Computed properties of Al3N2As (R32)

This crystal was modelled from B3N2As (R32; itself made from BN by substitution) by replacing B by Al.

Structure relaxed by r2SCAN+rVV10 in our DFT code. Also run on that structure: the hybrid HSE06 (our DFT code) and TASK (VASP). Relaxed separately: rVV10 (our DFT code).

Computing times, on virtual CPUs of a shared AMD EPYC server
Method | k-points | One run
r2SCAN+rVV10 (our DFT code) | 5×5×5 | 52 s on 1 CPU
r2SCAN+rVV10 (VASP) | 5×5×5 | not given
rVV10 (our DFT code) | 5×5×5 | 34 s on 1 CPU
r2SCAN (GPAW) | 5×5×5 | not given
TASK (VASP) | 5×5×5 | not given
HISS (our DFT code) | 3×3×3 | 61 s on 1 CPU
HSE06 (our DFT code) | 3×3×3 | 46 s on 1 CPU
One run is the wall time to compute the 12-atom cell from scratch, at fixed geometry with those k-points, plus any analysis of its bands, orbitals and charges, which differs between methods.

The cell's proportions changed by 24% as it relaxed. A machine-learned potential finds that this structure, once disturbed, distorts and gains at least 293 meV per atom. TASK is a meta-GGA for band gaps, whose exchange depends strongly on the kinetic energy density, with LDA correlation.

data_Al3N2As
_symmetry_space_group_name_H-M 'R32'
_symmetry_Int_Tables_number 155
_cell_length_a 5.453
_cell_length_b 5.453
_cell_length_c 27.984
_cell_angle_alpha 90
_cell_angle_beta 90
_cell_angle_gamma 120
loop_
_atom_site_label
_atom_site_fract_x
_atom_site_fract_y
_atom_site_fract_z
Al1 0 0.6672 0.5
Al2 0 0.6768 0
N1 0 0.3342 0.5
N2 0 0 0
As1 0 0 0.3875

Band gap (eV): r2SCAN+rVV10 gives 2.04, HSE06 gives 2.62, rVV10 gives 1.44, TASK gives 2.76
Formation energy (eV/atom): r2SCAN+rVV10 gives −0.715, rVV10 gives −0.664
Volume per atom (Å³): r2SCAN+rVV10 gives 20.02, rVV10 gives 20.45
Bulk modulus (GPa): rVV10 gives 39
Harmonic-mean electron mass (m_e): r2SCAN+rVV10 gives 0.294, rVV10 gives 0.256, TASK gives 0.751
Harmonic-mean hole mass (m_e): rVV10 gives 1.06, TASK gives 1.83
Shear modulus (GPa): rVV10 gives 15
Highest TO phonon at Γ (cm⁻¹): rVV10 gives 866

In r2SCAN+rVV10 the gap is indirect; the valence edge is mainly N p and As p.

At 0 K, r2SCAN+rVV10 finds almost no stiffness against one strain, though rVV10 finds no imaginary vibration at the zone centre.